ScZrTiTaO8 (I-4)

ScZrTiTaO8 was modelled from ScTi2TaO8 (I-4; itself made from ZrSiO4 by substitution) by replacing 50% of the Ti by Zr in an ordered pattern.

The geometry is from PBE (VASP, 520 eV cutoff) under symmetry constraints. Single-point runs followed with the hybrid r2SCANh (VASP) and r2SCAN (VASP). Values from the machine-learned potential SevenNet-l3i5+D3(BJ) follow a separate relaxation.

Computing times, on virtual CPUs of a shared server
Method | k-points | One run
PBE (VASP) | 6×6×6 | 4 min on 1 CPU
r2SCAN (VASP) | 6×6×6 | 3.2 min on 4 CPUs
r2SCANh (VASP) | 3×3×3 | 4.9 min on 8 CPUs
SevenNet-l3i5+D3(BJ) | n/a | 1.6 s on 1 CPU
One run is the wall time to compute the 12-atom cell from scratch, at fixed geometry with those k-points, plus any analysis of its bands, orbitals and charges, which differs between methods.

{"space_group": "I-4 (No. 82)", "abc_angstrom": [5.023, 5.023, 10.326], "angles": [90, 90, 90], "sites": [["O", "8g", 0.2219, 0.264, 0.1627], ["O", "8g", 0.2997, 0.1986, 0.4034], ["Sc", "2b", 0, 0, 0.5], ["Zr", "2a", 0, 0, 0], ["Ti", "2c", 0, 0.5, 0.25], ["Ta", "2d", 0.5, 0, 0.25]]}

Zr has 8 O at 2.07 to 2.41 Å; Sc has 8 O at 2.06 to 2.49 Å; Ta has 8 O at 2.13 Å.

Property | Method and value
Band gap (eV) | PBE gives 2.74, r2SCANh gives 4.02, r2SCAN gives 3.16
Formation energy (eV/atom) | PBE gives −3.139, SevenNet-l3i5+D3(BJ) gives −3.159
Volume per atom (Å³) | PBE gives 10.86, SevenNet-l3i5+D3(BJ) gives 10.65
Harmonic-mean hole mass (m_e) | PBE gives 1.77

In PBE the gap is indirect; the valence edge is mainly O p; the conduction edge is mainly Ta d and Ti d.

At 0 K, SevenNet-l3i5+D3(BJ) finds it unstable against strain.